Relaxed structures: LiMo2O4

In LiMo2O4, every Li atom was replaced by Na or K. Each began in the structure of LiMo2O4, and the atoms and the lattice relaxed within its symmetry.

LiMo2O4 (Fd-3m), unstable to distortion according to a learned potential, relaxed in PBEsol (VASP):
{"group": "Fd-3m", "origin": 2, "cell": {"a": 8.285}, "sites": [["Li", "8a", 0.125, 0.125, 0.125], ["Mo", "16d", 0, 0, 0.5], ["O", "32e", 0.0004, 0.0004, 0.7496]]}
